Relaxed structures from a DFT study of interstitial Ag in Al2O3 (R-3c)

They can include metastable forms and reference structures, such as a clean host or a free molecule. Learned potentials proposed many of the starting structures, and made any amorphous part.

A periodic cell (AgAl76O114, charge -1), relaxed in r2SCAN:
191
Lattice="7.1392 9.6176 4.3319 11.8987 -1.3739 -4.3319 -4.7595 10.9915 -4.3319" pbc="T T T"
O 7.862 8.142 -7.577
O 5.489 9.732 -7.571
O 8.072 10.973 -7.587
Al 7.138 9.624 -6.734
Al 9.56 13.697 -6.495
Al 4.76 11.005 -6.252
Al 7.136 6.884 -6.247
Al 9.52 10.978 -6.245
O 10.926 5.613 -5.456
O 1.66 8.414 -5.466
O 8.801 4.244 -5.421
O 6.225 5.5 -5.411
O 4.042 6.767 -5.415
O 8.765 6.777 -5.405
O 6.402 8.367 -5.411
O 11.168 8.388 -5.423
O 3.846 9.635 -5.409
O 8.596 9.611 -5.414
O 1.66 10.908 -5.425
O 6.422 10.895 -5.422
O 11.185 10.892 -5.409
O 4.036 12.483 -5.414
O 6.189 13.766 -5.366
O 8.866 12.419 -5.278
O 11.023 13.743 -5.33
O 8.805 14.993 -5.337
Al -0.025 8.292 -4.677
Al 7.157 4.128 -4.569
Al 9.521 8.245 -4.574
Al 4.751 8.254 -4.565
Al 2.401 12.373 -4.573
Al 7.143 12.381 -4.569
Al 11.93 12.36 -4.548
Al 9.525 16.498 -4.547
Al 4.771 5.497 -4.1
Al 9.53 5.506 -4.083
Al -2.393 9.64 -4.097
Al 2.366 9.632 -4.094
Al 7.133 9.619 -4.09
Al 11.906 9.616 -4.097
Al 4.776 13.749 -4.088
Al 11.905 17.868 -4.075
Al 11.866 1.366 -4.047
Al 9.528 13.737 -3.982
O 0.739 7.274 -3.44
O 8.058 0.002 -3.253
O 7.885 2.868 -3.256
O 5.7 4.126 -3.261
O 10.475 4.119 -3.296
O 3.114 5.365 -3.329
O 3.292 8.248 -3.253
O -1.493 8.298 -3.268
O 10.252 9.504 -3.261
O 0.721 9.632 -3.265
O -1.651 11.125 -3.251
O 3.114 11.111 -3.251
O 7.856 11.086 -3.251
O 5.683 12.355 -3.252
O 10.219 1.252 -3.247
O 7.877 5.393 -3.248
O 5.486 6.979 -3.249
O 10.24 6.995 -3.241
O 8.056 8.248 -3.248
O 12.822 8.257 -3.24
O 5.483 9.505 -3.249
O 12.646 11.1 -3.249
O 0.942 12.403 -3.241
O 10.48 12.356 -3.217
O -1.625 13.641 -3.206
O 3.132 13.634 -3.241
O 7.87 13.636 -3.209
O 12.663 13.627 -3.237
O 5.481 15.236 -3.239
O 10.263 15.231 -3.207
O 15.015 15.234 -3.244
O 8.069 16.492 -3.222
O 12.834 16.493 -3.235
O 10.261 17.759 -3.235
O 12.631 5.471 -3.107
O 12.567 2.601 -2.878
Al 4.783 2.761 -2.396
Al 9.54 2.768 -2.407
Al -2.383 6.908 -2.42
Al 2.305 6.867 -2.447
Al 7.136 6.874 -2.404
Al 11.882 6.903 -2.361
Al 4.76 10.991 -2.41
Al 9.521 10.97 -2.434
Al 14.291 10.99 -2.406
Al 0.005 11.052 -2.407
Al 2.403 15.112 -2.401
Al 11.924 15.114 -2.403
Al 9.523 19.251 -2.41
Al 2.265 4.07 -2.296
Al 7.113 15.127 -2.341
O 0.971 5.562 -2.152
Al 11.913 4.126 -1.968
Al -0.001 8.336 -2.017
Al 4.77 0.027 -1.935
Al 7.15 4.129 -1.924
Al 4.739 8.232 -1.926
Al 9.513 8.236 -1.928
Al 14.284 8.254 -1.913
Al 11.922 12.344 -1.924
Al 2.398 12.374 -1.924
Al 7.126 12.362 -1.93
Al 16.641 12.358 -1.936
Al 0.056 16.505 -1.857
Al 4.76 16.496 -1.926
Al 9.524 16.514 -1.915
O 1.441 2.627 -1.178
O 8.828 12.193 -1.18
O 4.04 1.493 -1.075
O 6.261 2.739 -1.09
O -0.77 3.941 -1.09
O 4.149 3.995 -1.088
O 8.793 4.026 -1.092
O 6.425 5.618 -1.078
O 11.166 5.612 -1.055
O 3.826 6.874 -1.077
O 8.6 6.869 -1.082
O 1.622 8.122 -1.091
O 6.407 8.133 -1.091
O 11.166 8.14 -1.081
O 15.935 8.139 -1.076
O 4.021 9.729 -1.085
O 8.792 9.707 -1.092
O 13.555 9.736 -1.081
O 1.468 11.008 -1.074
O 6.216 10.982 -1.083
O 10.997 10.965 -1.097
O 15.73 10.988 -1.085
O 4.039 12.257 -1.083
O 13.563 12.257 -1.08
O 6.397 13.849 -1.115
O 11.195 13.842 -1.117
O 1.671 13.854 -1.072
O 3.848 15.119 -1.071
O 8.6 15.137 -1.064
O 1.684 16.383 -1.058
O 6.391 16.406 -1.112
O 4.029 17.982 -1.085
O 6.206 19.275 -1.109
O 15.962 5.632 -1.023
O 13.372 6.902 -1.032
Al -0.027 5.572 -0.6
Al 9.52 13.694 -0.422
Al 4.802 13.752 -0.251
Al 2.386 1.356 -0.247
Ag 2.059 4.624 -0.154
Al 4.78 5.527 -0.213
Al 9.531 5.494 -0.233
Al 2.371 9.623 -0.244
Al 7.136 9.601 -0.246
Al 11.909 9.615 -0.239
Al 16.651 9.615 -0.239
Al 2.396 17.872 -0.226
Al 4.793 2.771 0.241
Al 7.157 6.867 0.24
Al 4.75 10.985 0.231
Al 9.521 10.963 0.207
Al 14.286 11 0.244
Al 2.405 15.116 0.246
Al 11.905 6.863 0.257
Al 2.344 6.932 0.356
Al 7.265 15.147 0.452
O 8.045 13.418 0.792
O 10.304 12.444 1.012
O 5.524 4.242 1.104
O 8.07 5.497 1.089
O 5.536 6.785 1.1
O 10.248 6.776 1.081
O 7.874 8.339 1.08
O 3.12 8.392 1.105
O 12.624 8.371 1.083
O 5.676 9.611 1.08
O 10.444 9.625 1.075
O 7.867 10.812 1.06
O 3.11 10.887 1.084
O 12.638 10.891 1.082
O 5.466 12.461 1.074
O 3.316 13.745 1.088
O 5.515 15.015 1.099
O 3.432 5.591 1.31
Al 4.772 8.247 1.943
Al 9.521 8.251 1.915
Al 7.101 12.276 1.894
Al 7.143 9.593 2.403
O 8.79 9.492 3.248
O 6.394 11.067 3.247
O 6.228 8.245 3.262

A periodic cell (AgAl76O114, atomic moments summing to 0.7 μB), relaxed in r2SCAN:
191
Lattice="7.1392 9.6176 4.3319 11.8987 -1.3739 -4.3319 -4.7595 10.9915 -4.3319" pbc="T T T"
O 7.868 8.136 -7.581
O 5.487 9.731 -7.573
O 8.073 10.969 -7.592
Al 7.137 9.616 -6.737
Al 9.545 13.666 -6.469
Al 7.135 6.88 -6.256
Al 4.751 10.995 -6.255
Al 9.528 10.956 -6.246
O 8.791 4.24 -5.423
O 6.223 5.498 -5.418
O 10.921 5.58 -5.447
O 4.04 6.767 -5.425
O 8.766 6.772 -5.412
O 1.653 8.383 -5.444
O 6.404 8.361 -5.414
O 11.168 8.367 -5.423
O 3.837 9.625 -5.414
O 8.593 9.606 -5.416
O 1.65 10.89 -5.422
O 6.414 10.888 -5.423
O 11.183 10.877 -5.406
O 4.023 12.475 -5.415
O 6.173 13.755 -5.357
O 8.794 14.988 -5.357
O 8.85 12.411 -5.291
O 11.014 13.743 -5.34
Al 11.821 4.216 -4.735
Al 7.144 4.12 -4.576
Al 4.755 8.25 -4.574
Al 9.518 8.242 -4.576
Al -0.01 8.264 -4.621
Al 2.388 12.364 -4.576
Al 7.131 12.365 -4.567
Al 11.926 12.352 -4.553
Al 9.529 16.496 -4.562
Al 11.841 1.342 -4.05
Al 4.775 5.498 -4.113
Al 9.493 5.514 -4.09
Al -2.385 9.622 -4.099
Al 2.375 9.628 -4.102
Al 7.132 9.615 -4.091
Al 11.899 9.613 -4.096
Al 4.757 13.739 -4.088
Al 11.906 17.869 -4.075
Al 9.528 13.731 -3.973
O 0.711 7.093 -3.383
O 8.047 -0.004 -3.254
O 7.87 2.864 -3.256
O 5.691 4.122 -3.268
O 10.444 4.125 -3.286
O 3.113 5.382 -3.347
O 7.86 5.392 -3.251
O 3.294 8.249 -3.257
O -1.476 8.268 -3.268
O 0.727 9.547 -3.26
O 5.481 9.503 -3.252
O 10.247 9.502 -3.259
O -1.646 11.098 -3.253
O 3.11 11.104 -3.252
O 12.64 11.097 -3.251
O 5.478 15.232 -3.253
O 15.013 15.231 -3.251
O 8.065 16.494 -3.254
O 10.199 1.247 -3.247
O 12.601 5.409 -3.229
O 5.48 6.979 -3.247
O 10.237 6.988 -3.249
O 8.055 8.245 -3.249
O 12.822 8.248 -3.249
O 7.852 11.088 -3.245
O 0.935 12.374 -3.25
O 5.675 12.356 -3.245
O 10.467 12.353 -3.217
O -1.612 13.599 -3.194
O 3.116 13.63 -3.247
O 7.86 13.625 -3.228
O 12.653 13.624 -3.246
O 10.261 15.233 -3.226
O 12.834 16.491 -3.242
O 10.25 17.758 -3.244
O 12.49 2.609 -2.897
Al 2.34 6.883 -2.463
Al 4.783 2.748 -2.413
Al 9.515 2.756 -2.405
Al -2.386 6.892 -2.421
Al 7.132 6.876 -2.405
Al 11.883 6.882 -2.395
Al 0.007 11.01 -2.41
Al 4.755 10.986 -2.409
Al 9.514 10.972 -2.422
Al 14.287 10.995 -2.408
Al 2.393 15.112 -2.408
Al 7.122 15.126 -2.414
Al 11.921 15.114 -2.412
Al 9.513 19.243 -2.412
Al 2.34 4.089 -2.253
Al -0.001 8.285 -1.974
Al 4.763 0.01 -1.935
Al 7.139 4.128 -1.929
Al 11.888 4.102 -1.93
Al 4.745 8.236 -1.927
Al 9.515 8.239 -1.931
Al 14.284 8.257 -1.919
Al 11.914 12.346 -1.926
Al 2.388 12.371 -1.93
Al 7.12 12.358 -1.931
Al 16.65 12.364 -1.931
Al 0.054 16.512 -1.861
Al 4.754 16.49 -1.935
Al 9.526 16.511 -1.931
O 1.271 5.623 -1.704
O 1.462 2.656 -1.186
O 4.036 1.491 -1.084
O 6.24 2.742 -1.089
O -0.745 3.981 -1.074
O 4.109 4.012 -1.128
O 8.783 4.019 -1.094
O 6.422 5.618 -1.083
O 11.168 5.603 -1.082
O 3.805 6.857 -1.077
O 8.601 6.871 -1.085
O 13.366 6.872 -1.084
O 1.641 8.134 -1.078
O 6.405 8.136 -1.091
O 11.17 8.13 -1.09
O 15.933 8.142 -1.076
O 4.025 9.727 -1.085
O 8.79 9.717 -1.091
O 13.551 9.732 -1.085
O 1.461 11.002 -1.087
O 6.211 10.988 -1.082
O 10.986 10.971 -1.095
O 15.731 10.992 -1.087
O 8.802 12.223 -1.144
O 4.031 12.253 -1.085
O 13.555 12.252 -1.085
O 11.188 13.847 -1.124
O 1.662 13.853 -1.082
O 6.395 13.859 -1.107
O 3.844 15.114 -1.081
O 8.594 15.127 -1.122
O 1.681 16.381 -1.068
O 6.399 16.382 -1.111
O 4.033 17.975 -1.09
O 6.217 19.249 -1.102
O 15.967 5.637 -1.025
Al 9.518 13.727 -0.399
Al 2.384 1.347 -0.25
Al 4.8 5.531 -0.212
Al 9.522 5.492 -0.245
Al 2.374 9.642 -0.249
Al 7.135 9.614 -0.245
Al 11.903 9.612 -0.245
Al 16.641 9.615 -0.24
Al 4.768 13.74 -0.248
Al 2.396 17.874 -0.233
Ag 2.103 4.56 -0.031
Al 4.788 2.75 0.237
Al 7.168 6.881 0.239
Al 11.9 6.867 0.237
Al 4.756 10.989 0.237
Al 9.52 10.969 0.212
Al 14.28 10.994 0.239
Al 2.397 15.116 0.241
Al 7.151 15.13 0.234
Al 2.404 6.972 0.347
O 8.04 13.608 0.892
O 10.288 12.458 1.006
O 5.505 4.239 1.089
O 8.068 5.496 1.081
O 5.554 6.797 1.096
O 10.249 6.764 1.074
O 3.136 8.414 1.107
O 7.882 8.359 1.076
O 12.624 8.359 1.072
O 5.686 9.625 1.086
O 10.444 9.62 1.075
O 3.108 10.896 1.078
O 7.867 10.859 1.058
O 12.633 10.881 1.078
O 5.478 12.474 1.077
O 3.311 13.746 1.083
O 5.51 15.009 1.09
O 3.451 5.663 1.288
Al 9.526 8.245 1.916
Al 4.789 8.256 1.948
Al 7.119 12.331 1.903
Al 7.15 9.615 2.402
O 8.795 9.493 3.243
O 6.234 8.257 3.26
O 6.398 11.091 3.253

A periodic cell (AgAl76O114, charge +2, atomic moments summing to 0.9 μB), relaxed in r2SCAN:
191
Lattice="7.1392 9.6176 4.3319 11.8987 -1.3739 -4.3319 -4.7595 10.9915 -4.3319" pbc="T T T"
O 7.859 8.145 -7.599
O 8.043 10.983 -7.588
O 5.478 9.675 -7.503
Al 7.161 9.6 -6.708
Al 9.531 11.004 -6.251
Al 7.157 6.866 -6.237
Al 4.746 10.988 -6.064
O 8.635 4.562 -5.36
O 6.179 5.52 -5.398
O 10.974 5.492 -5.427
O 4.014 6.76 -5.412
O 8.807 6.885 -5.43
O 1.645 8.349 -5.416
O 6.42 8.355 -5.406
O 11.194 8.367 -5.408
O 3.826 9.597 -5.372
O 8.601 9.649 -5.409
O 1.636 10.871 -5.405
O 6.42 10.883 -5.388
O 11.179 10.883 -5.417
O 4.022 12.497 -5.39
O 8.799 12.485 -5.413
O 10.979 13.745 -5.403
O 6.218 13.755 -5.419
O 8.797 15.01 -5.398
Al 11.916 4.16 -4.554
Al -0.008 8.239 -4.575
Al 4.766 8.217 -4.573
Al 9.533 8.286 -4.574
Al 2.354 12.372 -4.579
Al 7.158 12.388 -4.58
Al 11.895 12.369 -4.572
Al 9.511 16.479 -4.552
Al 7.107 4.161 -4.547
Al 4.749 5.498 -4.083
Al 9.484 5.551 -4.081
Al -2.378 9.611 -4.082
Al 2.362 9.597 -4.079
Al 7.161 9.618 -4.081
Al 11.894 9.622 -4.104
Al 9.525 13.748 -4.078
Al 4.75 13.767 -4.093
Al 11.915 17.805 -4.058
Al 11.968 1.418 -4.017
O 7.893 2.842 -3.287
O 10.44 4.127 -3.277
O 0.735 6.983 -3.258
O -1.453 8.253 -3.253
O 12.848 8.258 -3.251
O 5.488 9.492 -3.285
O 3.092 11.105 -3.284
O 7.884 11.116 -3.256
O 12.607 11.097 -3.254
O 5.693 12.381 -3.293
O 3.095 13.635 -3.261
O 5.486 15.23 -3.252
O 14.999 15.241 -3.262
O 10.254 17.769 -3.262
O 10.289 1.263 -3.192
O 12.662 2.887 -3.203
O 5.68 4.116 -3.249
O 3.107 5.377 -3.241
O 7.85 5.41 -3.182
O 12.633 5.399 -3.244
O 5.483 6.982 -3.235
O 10.251 7 -3.245
O 3.296 8.229 -3.244
O 8.062 8.264 -3.222
O 0.727 9.507 -3.241
O 10.256 9.515 -3.25
O -1.654 11.105 -3.243
O 0.917 12.365 -3.248
O 10.443 12.374 -3.243
O -1.655 13.63 -3.244
O 7.871 13.636 -3.248
O 12.627 13.624 -3.236
O 10.256 15.234 -3.242
O 8.066 16.49 -3.247
O 12.825 16.473 -3.242
O 8.041 -0.001 -3.138
Al 4.762 10.999 -2.602
Al 4.759 2.745 -2.399
Al 9.524 2.777 -2.401
Al 14.298 2.758 -2.381
Al -2.388 6.885 -2.41
Al 2.371 6.861 -2.409
Al 7.135 6.888 -2.389
Al 11.88 6.864 -2.406
Al -0.001 10.99 -2.408
Al 9.528 10.998 -2.409
Al 14.205 11.027 -2.426
Al 2.378 15.118 -2.414
Al 7.133 15.119 -2.413
Al 11.901 15.113 -2.389
Al 9.491 19.212 -2.371
Al 4.755 -0.005 -1.919
Al 2.393 4.12 -1.914
Al 7.135 4.146 -1.912
Al 11.909 4.131 -1.912
Al -0.013 8.238 -1.935
Al 4.75 8.22 -1.946
Al 9.523 8.244 -1.929
Al 14.198 8.198 -1.91
Al 2.368 12.386 -1.947
Al 7.159 12.377 -1.949
Al 11.889 12.376 -1.919
Al 0.004 16.467 -1.919
Al 4.756 16.486 -1.927
Al 9.512 16.477 -1.917
Ag 16.647 12.434 -1.713
O 3.99 9.715 -1.156
O 6.25 10.931 -1.196
O 4.053 12.28 -1.172
O 4.041 1.481 -1.078
O 1.476 2.688 -1.091
O 6.218 2.754 -1.094
O 4.029 4.007 -1.075
O 8.789 4.018 -1.088
O 1.666 5.605 -1.072
O 6.397 5.619 -1.066
O 11.163 5.611 -1.086
O 15.925 5.622 -1.078
O 3.836 6.873 -1.068
O 8.59 6.892 -1.065
O 13.348 6.852 -1.073
O 1.639 8.116 -1.084
O 11.175 8.129 -1.089
O 6.388 8.151 -1.062
O 15.944 8.2 -1.115
O 8.816 9.731 -1.08
O 13.526 9.713 -1.1
O 1.492 11.002 -1.065
O 10.983 10.998 -1.078
O 8.786 12.247 -1.071
O 13.595 12.232 -1.088
O 6.403 13.822 -1.08
O 11.168 13.845 -1.072
O 1.635 13.857 -1.095
O 3.817 15.122 -1.101
O 8.595 15.102 -1.086
O 1.641 16.385 -1.084
O 6.423 16.385 -1.117
O 4.027 17.979 -1.094
O 6.216 19.233 -1.084
O -0.506 3.952 -1.019
O 15.74 10.673 -1.02
Al 2.355 9.579 -0.276
Al 7.19 9.609 -0.278
Al 2.408 1.357 -0.228
Al 4.754 5.49 -0.237
Al 9.513 5.507 -0.241
Al 11.88 9.61 -0.237
Al 4.78 10.981 -0.155
Al 9.521 13.736 -0.239
Al 4.744 13.783 -0.223
Al 2.39 17.854 -0.23
Al 16.658 9.578 0.145
Al 4.755 2.751 0.246
Al 2.383 6.859 0.24
Al 7.137 6.857 0.24
Al 11.892 6.865 0.247
Al 9.532 10.993 0.242
Al 2.361 15.133 0.226
Al 7.153 15.129 0.213
Al 14.248 10.967 0.27
O 5.532 12.214 1.002
O 3.237 13.693 0.998
O 5.499 15.084 0.956
O 5.482 4.232 1.085
O 3.311 5.507 1.1
O 8.058 5.499 1.08
O 5.493 6.747 1.085
O 10.243 6.761 1.075
O 3.103 8.372 1.09
O 7.839 8.364 1.087
O 12.625 8.352 1.08
O 10.435 9.613 1.085
O 5.559 9.658 1.096
O 7.854 10.848 1.092
O 3.23 10.922 1.097
O 12.617 10.874 1.083
O 10.243 12.472 1.093
O 8.065 13.744 1.074
Al 4.742 8.152 1.922
Al 9.536 8.229 1.926
Al 7.211 12.385 1.904
Al 4.761 10.975 2.153
Al 7.207 9.555 2.422
O 6.198 8.244 3.243
O 6.271 11.018 3.218
O 8.804 9.501 3.258

A periodic cell (AgAl76O114, charge +4, atomic moments summing to 0.9 μB), relaxed in r2SCAN:
191
Lattice="7.1392 9.6176 4.3319 11.8987 -1.3739 -4.3319 -4.7595 10.9915 -4.3319" pbc="T T T"
O 7.86 8.135 -7.593
O 8.037 10.979 -7.589
O 5.477 9.678 -7.5
Al 7.16 9.596 -6.705
Al 7.124 6.869 -6.245
Al 9.528 10.997 -6.246
Al 4.749 10.986 -6.053
O 8.684 4.443 -5.385
O 6.198 5.501 -5.402
O 10.959 5.488 -5.434
O 4.022 6.753 -5.414
O 8.785 6.805 -5.419
O 1.64 8.346 -5.415
O 6.416 8.35 -5.407
O 11.183 8.355 -5.409
O 3.82 9.599 -5.376
O 8.601 9.626 -5.414
O 1.633 10.874 -5.409
O 6.422 10.88 -5.384
O 11.179 10.88 -5.418
O 4.02 12.497 -5.39
O 8.795 12.483 -5.42
O 10.98 13.742 -5.405
O 6.216 13.754 -5.418
O 8.795 15.006 -5.404
Al -0.008 8.248 -4.573
Al 4.761 8.217 -4.574
Al 9.527 8.267 -4.568
Al 2.35 12.371 -4.581
Al 7.158 12.385 -4.581
Al 11.889 12.366 -4.571
Al 9.51 16.476 -4.553
Al 7.082 4.141 -4.527
Al 11.922 4.185 -4.539
Al 4.745 5.499 -4.081
Al -2.38 9.625 -4.092
Al 2.359 9.597 -4.082
Al 7.162 9.611 -4.082
Al 11.887 9.617 -4.108
Al 9.524 13.744 -4.082
Al 4.749 13.766 -4.092
Al 11.947 1.404 -4.002
Al 9.512 5.531 -4.05
Al 11.912 17.806 -4.046
O 7.892 2.845 -3.287
O 10.439 4.12 -3.278
O 0.726 6.979 -3.251
O -1.456 8.263 -3.255
O 5.491 9.488 -3.283
O 10.255 9.507 -3.252
O 3.089 11.107 -3.283
O 7.883 11.109 -3.254
O 12.607 11.096 -3.257
O 5.69 12.381 -3.284
O 3.096 13.637 -3.253
O 15.006 15.234 -3.254
O 10.251 17.771 -3.261
O 8.039 0.018 -3.159
O 10.286 1.27 -3.192
O 12.641 2.886 -3.231
O 5.674 4.111 -3.246
O 3.099 5.376 -3.244
O 7.858 5.39 -3.218
O 12.631 5.402 -3.244
O 5.483 6.976 -3.24
O 10.255 6.993 -3.249
O 3.295 8.228 -3.248
O 8.066 8.248 -3.237
O 12.855 8.266 -3.245
O 0.725 9.504 -3.239
O -1.659 11.107 -3.244
O 0.913 12.368 -3.243
O 10.445 12.372 -3.244
O -1.668 13.631 -3.25
O 7.871 13.631 -3.248
O 12.632 13.622 -3.234
O 5.484 15.229 -3.243
O 10.253 15.233 -3.246
O 8.06 16.492 -3.24
O 12.827 16.467 -3.243
Al 4.76 10.989 -2.614
Al 4.744 2.747 -2.391
Al 9.521 2.775 -2.387
Al 14.291 2.756 -2.388
Al 2.374 6.864 -2.409
Al 7.136 6.878 -2.402
Al 11.883 6.868 -2.401
Al -2.396 6.965 -2.4
Al -0.01 10.989 -2.412
Al 9.531 10.991 -2.416
Al 14.169 10.994 -2.406
Al 2.372 15.126 -2.433
Al 7.139 15.117 -2.428
Al 11.893 15.107 -2.39
Al 9.488 19.218 -2.375
Al 2.353 12.375 -1.957
Al 7.17 12.366 -1.958
Al 4.748 -0.003 -1.915
Al 2.396 4.137 -1.916
Al 7.129 4.137 -1.903
Al 11.907 4.131 -1.901
Al -0.001 8.244 -1.933
Al 4.751 8.215 -1.949
Al 9.526 8.243 -1.929
Al 14.198 8.187 -1.905
Al 11.88 12.377 -1.92
Ag 16.669 12.42 -1.923
Al -0.005 16.468 -1.92
Al 4.751 16.507 -1.944
Al 9.515 16.48 -1.918
O 3.983 9.716 -1.16
O 6.244 10.947 -1.171
O 4.043 12.283 -1.167
O 4.024 1.487 -1.078
O 1.425 2.725 -1.08
O 6.211 2.751 -1.091
O -0.605 3.987 -1.063
O 4.023 4.009 -1.074
O 8.787 4.017 -1.089
O 1.651 5.603 -1.075
O 6.4 5.616 -1.077
O 11.162 5.611 -1.085
O 15.925 5.637 -1.079
O 13.348 6.85 -1.07
O 3.83 6.872 -1.069
O 8.59 6.885 -1.077
O 1.637 8.11 -1.08
O 11.18 8.13 -1.091
O 6.388 8.151 -1.068
O 15.934 8.252 -1.098
O 8.817 9.729 -1.087
O 13.563 9.725 -1.09
O 15.798 10.791 -1.051
O 1.486 10.998 -1.063
O 10.99 10.994 -1.08
O 8.789 12.245 -1.071
O 13.599 12.23 -1.092
O 6.408 13.824 -1.078
O 11.173 13.844 -1.072
O 1.662 13.852 -1.06
O 3.811 15.143 -1.101
O 8.596 15.1 -1.088
O 1.64 16.392 -1.085
O 6.397 16.364 -1.075
O 4.022 17.987 -1.095
O 6.211 19.232 -1.085
Al 4.738 13.788 -0.375
Al 2.346 9.574 -0.283
Al 7.196 9.603 -0.29
Al 2.397 1.364 -0.22
Al 4.755 5.49 -0.241
Al 9.513 5.506 -0.248
Al 11.881 9.607 -0.232
Al 4.761 10.969 -0.155
Al 9.53 13.728 -0.245
Al 2.387 17.87 -0.238
Al 4.747 2.749 0.247
Al 2.387 6.862 0.243
Al 7.137 6.857 0.229
Al 11.893 6.867 0.249
Al 16.667 9.585 0.153
Al 9.539 10.987 0.232
Al 7.196 15.127 0.204
Al 2.339 15.173 0.213
Al 14.227 10.984 0.302
O 5.541 12.241 1.04
O 3.274 13.703 1.029
O 5.471 15.072 0.989
O 5.479 4.227 1.089
O 3.307 5.508 1.1
O 8.059 5.502 1.075
O 5.494 6.742 1.078
O 10.245 6.76 1.08
O 3.108 8.384 1.096
O 7.836 8.363 1.083
O 12.626 8.359 1.076
O 10.434 9.612 1.082
O 5.556 9.666 1.096
O 7.856 10.838 1.086
O 3.246 10.949 1.104
O 12.604 10.879 1.088
O 10.226 12.473 1.1
O 8.052 13.744 1.077
Al 4.747 8.142 1.913
Al 9.535 8.235 1.919
Al 7.255 12.353 1.89
Al 4.769 10.943 2.158
Al 7.21 9.547 2.419
O 6.187 8.255 3.242
O 6.276 11.031 3.22
O 8.8 9.512 3.257

A periodic cell (AgAl32O48, charge +1), relaxed in r2SCAN:
81
Lattice="-4.7595 -8.2436 0 -9.5189 0 0 -4.7595 -2.7479 -8.6638" pbc="T T T"
Al -14.292 -8.246 -8.43
Al -11.884 -4.111 -8.434
Al -7.147 -4.094 -8.423
Al -9.52 -8.226 -8.269
O -13.513 -6.746 -7.653
O -6.226 -5.521 -7.652
O -13.376 -9.592 -7.566
O -15.938 -8.362 -7.588
O -10.96 -5.476 -7.592
O -13.563 -4.208 -7.644
O -8.779 -4.212 -7.558
O -11.181 -2.636 -7.567
O -6.439 -2.589 -7.608
O -8.593 -9.609 -7.538
O -11.18 -8.336 -7.544
O -8.785 -6.733 -7.537
Al -4.791 -2.721 -6.768
Al -7.137 -6.881 -6.739
Al -11.874 -6.845 -6.743
Al -9.53 -2.726 -6.74
Al -14.27 -5.515 -6.561
Al -11.913 -9.583 -6.253
Al -16.674 -9.615 -6.24
Al -9.508 -5.474 -6.245
O -5.675 -3.886 -5.634
O -15.193 -6.975 -5.536
O -12.531 -5.562 -5.509
O -15.04 -9.738 -5.407
O -10.256 -9.684 -5.403
O -12.637 -8.093 -5.399
O -7.885 -8.124 -5.4
O -10.429 -6.851 -5.408
O -7.841 -5.599 -5.383
O -10.223 -3.994 -5.408
O -12.859 -2.759 -5.395
O -8.104 -2.677 -5.414
Al -14.286 -8.286 -4.58
Al -9.533 -8.212 -4.565
Al -11.841 -4.073 -4.565
Al -7.237 -4.033 -4.615
Ag -4.875 -5.304 -4.313
Al -11.862 -6.883 -4.077
Al -7.218 -6.896 -4.051
Al -9.532 -2.72 -4.086
Al -4.744 -2.619 -4.067
O -6.201 -8.219 -3.255
O -11.204 -5.359 -3.252
O -8.614 -4.098 -3.257
O -6.397 -2.891 -3.273
O -10.974 -8.256 -3.244
O -8.846 -6.961 -3.243
O -11.148 -2.819 -3.24
O -8.785 -1.26 -3.247
O -4.014 -1.194 -3.239
O -13.478 -7.022 -3.141
O -3.785 -3.929 -3.105
O -6.559 -5.498 -3.027
Al -9.54 -5.478 -2.407
Al -7.131 -1.377 -2.411
Al -2.377 -1.343 -2.399
Al -4.757 -5.542 -2.078
Al -14.258 -8.256 -1.909
Al -9.526 -8.223 -1.911
Al -11.897 -4.077 -1.893
Al -7.161 -4.136 -1.902
O -12.614 -8.358 -1.063
O -7.871 -8.327 -1.087
O -10.27 -6.749 -1.083
O -10.252 -4.229 -1.11
O -7.857 -2.628 -1.118
O -10.446 -1.355 -1.104
O -5.673 -1.375 -1.091
O -5.462 -6.794 -0.982
O -12.807 -5.461 -1.006
O -8.098 -5.487 -1.048
O -5.506 -4.236 -1.011
O -3.103 -2.596 -1.05
Al -9.518 -2.737 -0.377
Al -11.893 -6.872 -0.218
Al -7.163 -6.856 -0.226
Al -4.752 -2.725 -0.222
